Crystal record: Sc2BrI5 (Cm)

This crystal was built from Bi2BrI5 (Cm; itself made from BiI3 by substitution) by replacing Bi by Sc.

Method
We optimised the atoms and lattice with plane-wave PBE+D3(BJ) in our DFT code, keeping the symmetry. We then ran the hybrid HSE06 (VASP) and r2SCAN+rVV10 (VASP) on the result. For comparison we relaxed it with the machine-learned potential MACE-MPA-0+D3(BJ).

Computing times, on virtual CPUs of a shared Intel Xeon (Granite Rapids) server
Method | k-points | One run
PBE+D3(BJ) (our DFT code) | 4×4×4 | 2.4 min on 1 CPU
r2SCAN+rVV10 (VASP) | 4×4×4 | not given
HSE06 (VASP) | 2×2×2 | not given
MACE-MPA-0+D3(BJ) | n/a | under 1 s on 1 CPU
One run is the wall time to compute the 8-atom cell from scratch, at fixed geometry with those k-points, plus any analysis of its bands, orbitals and charges, which differs between methods.

Spin-orbit coupling is left out of the properties listed below, though the crystal holds I. The formation energy's elemental references include the Br2 molecule and the I2 molecule.

Structure
Monoclinic, Cm (No. 8), with a = 7.101 Å, b = 12.083 Å, c = 6.727 Å, β = 90.8°
Br 2a (0.638, 0, 0.776)
I 4b (0.170, 0.1710, 0.747), 4b (0.336, 0.3311, 0.242), 2a (0.346, 0, 0.253)
Sc 4b (0.002, 0.3359, 0.996)

Sc has 1 Br at 2.66 and 5 I at 2.87 to 2.88 Å.

Properties
Property | Method and value
Band gap (eV) | PBE+D3(BJ) gives 2.03, HSE06 gives 3.10, r2SCAN+rVV10 gives 2.37
Formation energy (eV/atom) | PBE+D3(BJ) gives −1.656, MACE-MPA-0+D3(BJ) gives −1.684
Volume per atom (Å³) | PBE+D3(BJ) gives 36.07, MACE-MPA-0+D3(BJ) gives 36.43
Mean static permittivity | PBE+D3(BJ) gives 9.2
Bulk modulus (GPa) | PBE+D3(BJ) gives 13, MACE-MPA-0+D3(BJ) gives 13
Mean electronic permittivity | PBE+D3(BJ) gives 5.30

In PBE+D3(BJ) the gap is nearly direct; the valence edge is mainly I p; the conduction edge is mainly Sc d.

Stability
At 0 K, PBE+D3(BJ) finds no imaginary vibration at the zone centre.